Relaxed structures: Ag2CdSiS2Se2

In Ag2CdSiS2Se2, one Ag atom in 8 was replaced by Mg, Ca or Zn. All runs used one cell of 32 atoms, in which the atoms and the lattice relaxed.

Ag2CdSiS2Se2 (C2), relaxed in r2SCAN+D3(BJ)-ATM:
{"group": "C2", "cell": {"a": 12.988, "b": 5.648, "c": 5.664, "beta": 115.07}, "sites": [["Ag", "4c", 0.2493, 0.9862, 0.289], ["Cd", "2a", 0, 0.5125, 0], ["S", "4c", 0.1061, 0.2241, 0.379], ["Se", "4c", 0.1218, 0.7856, 0.8335], ["Si", "2b", 0, 0.0161, 0.5]]}

Mg substituting for Ag in Ag2CdSiS2Se2 (C2), 1 in 8, relaxed in r2SCAN:
32
Lattice="2.4894 5.7826 -5.2191 -2.4799 5.7823 5.2233 12.8295 0.0111 -0.1285" pbc="T T T"
Mg 5.027 5.765 -3.85
S 9.333 4.214 -3.295
S 2.988 7.029 -3.247
Si 7.66 3.024 -2.711
Si 1.272 5.829 -2.622
S 5.961 4.263 -2.115
S 12.469 7.075 -2.137
Ag 3.943 2.853 -1.522
Ag 10.397 5.723 -1.55
Ag 3.899 8.608 -1.507
Se 8.347 1.724 -0.951
Se 2.001 4.546 -0.875
Se 8.402 7.416 -0.934
Se 1.959 10.312 -0.824
Cd 12.834 2.98 -0.145
Cd 12.788 8.659 -0.099
Cd 6.414 5.861 -0.011
Se 10.869 10.342 0.729
Se 4.44 1.633 0.8
Se 10.875 4.548 0.805
Se 4.424 7.455 0.827
Ag 8.91 2.841 1.409
Ag 8.923 8.627 1.391
Ag 2.5 5.718 1.464
S 6.808 4.15 1.914
S 0.433 7.054 2.031
Si 11.576 5.909 2.511
Si 5.159 2.966 2.583
S 9.904 7.08 3.134
S 3.487 4.155 3.168
Ag 7.781 5.754 3.613
Cd 3.98 5.805 5.119

Mg substituting for Ag in Ag2CdSiS2Se2 (C2), 1 in 8, relaxed in PBEsol:
32
Lattice="2.4675 5.7287 -5.1788 -2.4668 5.7316 5.1824 12.6759 0.0014 -0.1576" pbc="T T T"
Mg 4.962 5.707 -3.81
S 9.268 4.17 -3.282
S 2.947 7.005 -3.225
Si 7.588 2.974 -2.693
Si 1.238 5.785 -2.6
S 5.883 4.205 -2.078
S 12.265 7.016 -2.143
Ag 10.254 5.668 -1.564
Ag 3.877 2.845 -1.523
Ag 3.863 8.52 -1.497
Se 8.28 1.667 -0.932
Se 8.315 7.332 -0.924
Se 1.982 4.504 -0.847
Se 1.945 10.195 -0.828
Cd 12.669 2.942 -0.189
Cd 12.634 8.578 -0.129
Cd 6.335 5.798 -0.025
Se 4.388 1.62 0.75
Se 10.717 4.489 0.734
Se 10.708 10.227 0.674
Se 4.351 7.363 0.791
Ag 8.802 2.813 1.368
Ag 8.811 8.541 1.35
Ag 2.463 5.668 1.451
S 6.762 4.125 1.887
S 0.453 7.006 2.004
Si 11.427 5.848 2.447
Si 5.097 2.942 2.547
S 3.409 4.128 3.131
S 9.741 7.017 3.07
Ag 7.688 5.692 3.569
Cd 3.912 5.738 5.075

Mg substituting for Ag in Ag2CdSiS2Se2 (C2), 1 in 8, relaxed in r2SCAN+D3(BJ)-ATM:
32
Lattice="2.4783 5.7549 -5.1954 -2.4686 5.7562 5.2015 12.7658 0.0114 -0.1308" pbc="T T T"
Mg 5.002 5.735 -3.832
S 9.292 4.2 -3.292
S 2.974 6.999 -3.244
Si 7.624 3.014 -2.7
Si 1.266 5.802 -2.61
S 5.933 4.251 -2.098
S 12.406 7.044 -2.117
Ag 3.933 2.831 -1.525
Ag 10.354 5.682 -1.549
Ag 3.882 8.557 -1.507
Se 8.321 1.718 -0.948
Se 2.001 4.521 -0.871
Se 8.372 7.377 -0.932
Se 1.957 10.261 -0.818
Cd 12.768 2.981 -0.145
Cd 12.724 8.632 -0.098
Cd 6.379 5.85 -0.013
Se 10.803 10.293 0.724
Se 4.412 1.627 0.794
Se 10.808 4.524 0.803
Se 4.39 7.421 0.826
Ag 8.858 2.816 1.412
Ag 8.873 8.574 1.389
Ag 2.483 5.678 1.464
S 6.773 4.136 1.892
S 0.433 7.023 2.014
Si 11.516 5.883 2.5
Si 5.133 2.955 2.572
S 9.851 7.051 3.13
S 3.468 4.138 3.168
Ag 7.746 5.716 3.587
Cd 3.962 5.796 5.097

Ca substituting for Ag in Ag2CdSiS2Se2 (C2), 1 in 8, relaxed in r2SCAN:
32
Lattice="2.4172 5.7716 -5.2086 -2.4948 5.7771 5.1778 13.0475 -0.0892 0.0476" pbc="T T T"
Ca 4.858 5.637 -3.584
S 2.732 7.26 -3.266
S 9.424 4.093 -3.196
Si 14.189 5.847 -2.611
Si 7.792 2.873 -2.547
S 12.486 6.968 -1.978
S 6.128 4.038 -1.826
Ag 10.374 5.644 -1.46
Ag 3.929 2.772 -1.441
Ag 3.886 8.564 -1.4
Se 2.029 4.641 -0.962
Se 1.86 10.294 -0.952
Se 8.551 1.552 -0.835
Se 8.443 7.376 -0.843
Cd 13.026 2.998 -0.11
Cd 12.933 8.568 0.006
Cd 6.525 5.781 0.14
Se 4.59 1.572 0.868
Se 11.02 4.487 0.859
Se 4.492 7.364 0.895
Se 11.011 10.26 0.853
Ag 9.078 2.756 1.499
Ag 2.502 5.655 1.501
Ag 9.049 8.556 1.492
S 6.973 4.082 2.034
S 0.431 7.059 1.953
Si 5.286 2.915 2.634
Si 11.769 5.812 2.574
S 3.579 4.093 3.183
S 10.111 7.009 3.197
Ag 8.039 5.646 3.72
Cd 4.095 5.705 5.171

Ca substituting for Ag in Ag2CdSiS2Se2 (C2), 1 in 8, relaxed in PBEsol:
32
Lattice="2.3992 5.7244 -5.1722 -2.4884 5.7314 5.1377 12.8488 -0.103 -0.0161" pbc="T T T"
Ca 4.759 5.58 -3.528
S 9.334 4.055 -3.213
S 2.691 7.242 -3.246
Si 13.964 5.795 -2.654
Si 7.7 2.826 -2.561
S 12.251 6.913 -2.016
S 6.035 3.983 -1.817
Ag 3.867 2.775 -1.455
Ag 10.203 5.591 -1.494
Ag 3.833 8.485 -1.412
Se 2.016 4.601 -0.938
Se 8.33 7.301 -0.859
Se 1.865 10.209 -0.942
Se 8.449 1.499 -0.841
Cd 12.821 2.959 -0.194
Cd 12.755 8.496 -0.062
Cd 6.38 11.377 -0.064
Cd 6.426 5.72 0.105
Se 4.479 1.545 0.807
Se 10.821 4.42 0.766
Se 4.4 7.278 0.833
Se 10.818 10.148 0.765
Ag 8.931 2.719 1.435
Ag 8.905 8.481 1.425
Ag 2.453 5.615 1.474
S 0.447 7.018 1.928
S 6.891 4.044 1.98
Si 11.576 5.752 2.481
Si 5.185 2.885 2.575
S 3.47 4.07 3.127
S 9.9 6.942 3.102
Ag 7.893 5.584 3.649

Ca substituting for Ag in Ag2CdSiS2Se2 (C2), 1 in 8, relaxed in r2SCAN+D3(BJ)-ATM:
32
Lattice="2.3246 5.7554 -5.1659 -2.4673 5.7686 5.1121 12.9068 -0.1634 0.1313" pbc="T T T"
Ca 4.56 5.47 -3.387
S 2.654 7.355 -3.306
S 9.282 4.049 -3.12
Si 14.002 5.846 -2.575
Si 7.671 2.819 -2.465
S 12.286 6.897 -1.89
S 6.02 3.962 -1.714
Ag 10.166 5.582 -1.361
Ag 3.917 2.553 -1.322
Ag 3.759 8.504 -1.338
Se 2.118 4.695 -1.094
Se 1.822 10.334 -0.944
Se 8.445 1.483 -0.78
Se 8.299 7.351 -0.754
Cd 12.97 2.994 -0.125
Cd 12.768 8.52 0.038
Cd 6.321 11.429 0.009
Cd 6.409 5.739 0.196
Se 10.933 4.408 0.89
Se 4.38 7.31 0.923
Se 10.85 10.225 0.852
Se 4.424 1.432 0.996
Ag 9.008 2.688 1.535
Ag 2.414 5.526 1.453
Ag 8.944 8.523 1.575
S 0.441 7.067 1.875
S 6.882 3.983 2.011
Si 11.653 5.743 2.599
Si 5.196 2.852 2.664
S 3.519 4.072 3.184
S 10 6.938 3.215
Ag 7.924 5.566 3.662

Ca substituting for Ag in Ag2CdSiS2Se2 (C2), 1 in 8, relaxed in HSE06:
32
Lattice="2.432 5.7514 -5.1913 -2.5116 5.8201 5.2299 13.1408 -0.0907 0.0516" pbc="T T T"
Ca 4.953 5.675 -3.608
S 2.765 7.206 -3.201
S 9.492 4.086 -3.147
Si 14.29 5.81 -2.561
Si 7.849 2.861 -2.542
S 12.594 6.96 -1.962
S 6.169 4.028 -1.852
Ag 3.917 2.805 -1.401
Ag 10.435 5.68 -1.394
Ag 3.908 8.614 -1.354
Se 1.984 4.607 -0.897
Se 1.848 10.292 -0.879
Se 8.576 1.547 -0.815
Se 8.469 7.377 -0.796
Cd 13.083 2.934 -0.07
Cd 6.544 11.455 0.021
Cd 6.526 5.749 0.133
Cd 13.011 8.535 0.055
Se 4.688 1.61 0.881
Se 11.133 4.502 0.911
Se 4.569 7.401 0.937
Se 11.131 10.272 0.942
Ag 9.14 2.801 1.482
Ag 2.544 5.735 1.49
Ag 9.112 8.601 1.5
S 0.426 7.081 2.034
S 7.025 4.125 2.09
Si 11.852 5.828 2.634
Si 5.335 2.949 2.663
S 3.625 4.126 3.194
S 10.191 7.026 3.237
Ag 8.073 5.71 3.821

Zn substituting for Ag in Ag2CdSiS2Se2 (C2), 1 in 8, relaxed in r2SCAN:
32
Lattice="2.4954 5.784 -5.2186 -2.4778 5.7838 5.2267 12.7243 0.0207 -0.1833" pbc="T T T"
Zn 5.023 5.77 -3.893
S 9.275 4.244 -3.32
S 3.07 6.972 -3.259
Si 7.59 3.061 -2.766
Si 1.318 5.807 -2.626
S 5.875 4.317 -2.211
S 12.432 7.094 -2.192
Ag 10.373 5.739 -1.565
Ag 3.954 2.844 -1.512
Ag 3.843 8.623 -1.541
Se 8.249 1.761 -0.993
Se 8.347 7.408 -0.96
Se 2.007 4.528 -0.869
Se 1.982 10.35 -0.763
Cd 6.337 5.864 -0.071
Cd 12.711 8.676 -0.143
Cd 0.031 2.942 0.013
Se 10.787 10.354 0.669
Se 4.336 1.596 0.797
Se 10.806 4.544 0.791
Se 4.374 7.473 0.791
Ag 8.83 2.848 1.375
Ag 8.85 8.644 1.352
Ag 2.478 5.726 1.451
S 6.716 4.138 1.855
S 0.429 7.064 2.045
Si 5.083 2.954 2.564
Si -1.247 5.91 2.673
S 9.795 7.088 3.102
S 3.433 4.158 3.159
Ag 7.654 5.765 3.552
Cd 3.909 5.823 5.097

Zn substituting for Ag in Ag2CdSiS2Se2 (C2), 1 in 8, relaxed in PBEsol:
32
Lattice="2.4732 5.7296 -5.1777 -2.4621 5.734 5.1879 12.5639 0.0137 -0.212" pbc="T T T"
Zn 4.963 5.713 -3.863
S 9.204 4.204 -3.305
S 3.044 6.937 -3.232
Si 7.509 3.016 -2.748
Si 1.288 5.762 -2.605
S 5.786 4.269 -2.186
S 12.226 7.037 -2.199
Ag 10.229 5.684 -1.579
Ag 3.885 2.831 -1.51
Ag 3.805 8.539 -1.525
Se 8.172 1.709 -0.974
Se 8.261 7.326 -0.946
Se 1.989 4.486 -0.84
Se 1.965 10.234 -0.757
Cd 12.543 8.595 -0.171
Cd 6.257 5.801 -0.087
Cd 0.025 2.909 0.004
Se 10.62 10.246 0.617
Se 10.648 4.488 0.721
Se 4.28 1.581 0.752
Se 4.301 7.383 0.76
Ag 8.72 2.824 1.331
Ag 8.734 8.561 1.315
Ag 2.441 5.677 1.438
S 6.668 4.117 1.829
S 0.447 7.016 2.021
Si 5.021 2.931 2.53
Si -1.242 5.858 2.642
S 9.627 7.03 3.043
S 3.354 4.133 3.121
Ag 7.554 5.709 3.509
Cd 3.839 5.757 5.053

Zn substituting for Ag in Ag2CdSiS2Se2 (C2), 1 in 8, relaxed in r2SCAN+D3(BJ)-ATM:
32
Lattice="2.4852 5.7581 -5.1961 -2.4676 5.7612 5.2078 12.6534 0.0206 -0.1914" pbc="T T T"
Zn 4.998 5.742 -3.877
S 9.231 4.233 -3.322
S 3.056 6.943 -3.253
Si 7.552 3.053 -2.759
Si 1.312 5.781 -2.615
S 5.845 4.306 -2.197
S 12.364 7.064 -2.177
Ag 10.325 5.698 -1.567
Ag 3.944 2.821 -1.521
Ag 3.823 8.579 -1.541
Se 8.218 1.756 -0.993
Se 8.315 7.373 -0.959
Se 2.009 4.503 -0.868
Se 1.976 10.303 -0.756
Cd 6.352 0.058 -0.136
Cd 6.3 5.855 -0.074
Cd 12.635 8.652 -0.146
Cd 0.029 2.944 0.018
Se 10.712 10.313 0.659
Se 4.305 1.594 0.789
Se 10.732 4.523 0.785
Se 4.337 7.443 0.79
Ag 8.795 8.596 1.348
Ag 8.772 2.823 1.375
Ag 2.46 5.687 1.448
S 6.677 4.124 1.831
S 0.427 7.034 2.029
Si 5.054 2.943 2.552
Si -1.244 5.887 2.667
S 9.735 7.063 3.097
S 3.41 4.144 3.157
Ag 7.609 5.734 3.521
